Computed properties of Lu2GaAl2N5 (I-4m2)

Lu2GaAl2N5 was derived from In2GaAl2P5 (I-4m2; itself made from InP by substitution) by replacing P by N, then replacing In by Lu.

The geometry is from r2SCAN (our DFT code, 500 eV cutoff) under symmetry constraints. Single-point runs followed with the hybrid HSE06 (VASP). Values from PBEsol (our DFT code) and the machine-learned potential PET-OMAD-S+D3(BJ) follow a separate relaxation.

Computing times, on virtual CPUs of a shared AMD EPYC server
Method | k-points | One run
r2SCAN (our DFT code) | 8×8×8 | 89 s on 1 CPU
PBEsol (our DFT code) | 8×8×8 | 41 s on 1 CPU
TM (VASP) | 8×8×8 | not given
revTPSS (VASP) | 8×8×8 | not given
HISS (our DFT code) | 4×4×4 | 1.7 min on 1 CPU
HSE06 (VASP) | 4×4×4 | not given
PET-OMAD-S+D3(BJ) | n/a | 1.2 s on 1 CPU
One run is the wall time to compute the 10-atom cell from scratch, at fixed geometry with those k-points, plus any analysis of its bands, orbitals and charges, which differs between methods.

Tetragonal, I-4m2 (No. 119), with a = 3.326 Å, c = 23.352 Å
Al 4e (0, 0, 0.2077)
N 4f (0, 1/2, 0.1647), 4f (1/2, 0, 0.0468), 2d (1/2, 0, 1/4)
Ga 2a (0, 0, 0)
Lu 4e (0, 0, 0.3945)

Lu has 4 N at 2.16 Å; Al has 4 N at 1.93 to 1.94 Å; Ga has 4 N at 1.99 Å.

Property | r2SCAN | HSE06 | PBEsol | PET-OMAD-S+D3(BJ)
Band gap (eV) | 2.22 | 2.95 | 1.78 | n/a
Formation energy (eV/atom) | −1.328 | n/a | −1.197 | −1.222
Volume per atom (Å³) | 12.92 | n/a | 12.86 | 12.54
Mean static permittivity | 10.3 | n/a | 10.9 | n/a
Bulk modulus (GPa) | n/a | n/a | 160 | 164
Harmonic-mean electron mass (m_e) | 0.281 | n/a | 0.267 | n/a
Harmonic-mean hole mass (m_e) | 1.25 | n/a | 1.25 | n/a
Mean electronic permittivity | 5.56 | n/a | 6.15 | n/a
Shear modulus (GPa) | n/a | n/a | 51 | 54
Debye temperature from elasticity (K) | n/a | n/a | 387 | 394
Highest TO phonon at Γ (cm⁻¹) | 726 | n/a | 702 | 714

In r2SCAN the gap is direct; the valence edge is mainly N p.

At 0 K, r2SCAN finds no imaginary vibration at the zone centre.